Pd2RuCoGe2 (P-6m2)

Pd2RuCoGe2 was modelled from Pd2PtNiGe2 (P-6m2; itself made from Ni2Ge by substitution) by replacing Pt by Co, then replacing Co by Ru, then replacing Ni by Co.

Method
Quantum ESPRESSO relaxed the cell in PBEsol, with GBRV 1.5 ultrasoft PBEsol pseudopotentials, cutoffs of 45 Ry for the orbitals and 360 Ry for the density, and Gaussian smearing of 0.1 eV. A copy was also relaxed with the machine-learned potential SevenNet-l3i5.

Computing times, on virtual CPUs of a shared server
Method | k-points | One run
PBEsol (Quantum ESPRESSO) | 10×10×7 | 2.5 min on 8 CPUs
SevenNet-l3i5 | n/a | under 1 s on 1 CPU
One run is the wall time to compute the 6-atom cell from scratch, at fixed geometry with those k-points, plus any analysis of its bands, orbitals and charges, which differs between methods.

A machine-learned potential finds that this structure, once disturbed, distorts and gains at least 92 meV per atom. The density of states is a broadened average over interpolated bands, and can be 20% or more from the value at the Fermi level itself. The spins were started parallel, and another order may lie lower.

Structure
Hexagonal, P-6m2 (No. 187), with a = 4.170 Å, c = 5.395 Å
Co 1e (2/3, 1/3, 0)
Ge 1f (2/3, 1/3, 1/2), 1c (1/3, 2/3, 0)
Pd 2g (0, 0, 0.245)
Ru 1d (1/3, 2/3, 1/2)

Stability
At 0 K, SevenNet-l3i5 finds it unstable, with imaginary vibration in a supercell of 48 atoms (down to 67i cm⁻¹).

Properties
Property | Method and value
Formation energy (eV/atom) | PBEsol gives −0.204, SevenNet-l3i5 gives −0.206
Spin moment per atom (μB) | PBEsol gives 0.06
Volume per atom (Å³) | PBEsol gives 13.54, SevenNet-l3i5 gives 14.00
Bulk modulus (GPa) | SevenNet-l3i5 gives 211
Density of states at E_F (states/eV per atom) | PBEsol gives 0.82

It has no band gap in PBEsol, and the states at the Fermi level are mainly Co d, Ru d and Pd d. In GPAW, PBEsol gives a spin moment per atom of 0.00 μB.